Relaxed structures: GdPd2Ga3

In GdPd2Ga3, a fraction x of the Ga atoms was replaced by Si. Every composition used one cell of 6 atoms with 3 of these sites, and the atoms and the lattice relaxed.

GdPd2Ga3 (P6/mmm), spin-polarized, relaxed in SOGGA (VASP):
{"group": "P6/mmm", "cell": {"a": 5.276, "c": 4.221}, "sites": [["Ga", "3g", 0, 0.5, 0.5], ["Gd", "1a", 0, 0, 0], ["Pd", "2c", "1/3", "2/3", 0]]}

GdPd2Ga2Si (Cmmm), spin-polarized, relaxed in SOGGA (VASP):
{"group": "Cmmm", "cell": {"a": 5.321, "b": 9.03, "c": 4.135}, "sites": [["Ga", "4f", 0.25, 0.25, 0.5], ["Gd", "2a", 0, 0, 0], ["Pd", "4i", 0, 0.3396, 0], ["Si", "2c", 0, 0.5, 0.5]]}

GdPd2Ga2Si (Cmmm), spin-polarized, relaxed in r2SCAN (our DFT code):
{"group": "Cmmm", "cell": {"a": 5.371, "b": 9.117, "c": 4.17}, "sites": [["Ga", "4f", 0.25, 0.25, 0.5], ["Gd", "2a", 0, 0, 0], ["Pd", "4i", 0, 0.3397, 0], ["Si", "2c", 0, 0.5, 0.5]]}

GdPd2Ga2Si (Cmmm), spin-polarized, relaxed in HSE06 (our DFT code):
{"group": "Cmmm", "cell": {"a": 5.388, "b": 9.162, "c": 4.156}, "sites": [["Ga", "4f", 0.25, 0.25, 0.5], ["Gd", "2a", 0, 0, 0], ["Pd", "4i", 0, 0.34, 0], ["Si", "2c", 0, 0.5, 0.5]]}

GdPd2GaSi2 (Cmmm), spin-polarized, relaxed in r2SCAN (our DFT code):
{"group": "Cmmm", "cell": {"a": 5.244, "b": 9.255, "c": 4.113}, "sites": [["Ga", "2c", 0, 0.5, 0.5], ["Gd", "2a", 0, 0, 0], ["Pd", "4i", 0, 0.3277, 0], ["Si", "4f", 0.25, 0.25, 0.5]]}

GdPd2Si3 (P6/mmm), spin-polarized, relaxed in SOGGA (VASP):
{"group": "P6/mmm", "cell": {"a": 5.208, "c": 4.077}, "sites": [["Gd", "1a", 0, 0, 0], ["Pd", "2c", "1/3", "2/3", 0], ["Si", "3g", 0, 0.5, 0.5]]}

GdPd2Si3 (P6/mmm), spin-polarized, relaxed in r2SCAN (our DFT code):
{"group": "P6/mmm", "cell": {"a": 5.248, "c": 4.121}, "sites": [["Gd", "1a", 0, 0, 0], ["Pd", "2c", "1/3", "2/3", 0], ["Si", "3g", 0, 0.5, 0.5]]}
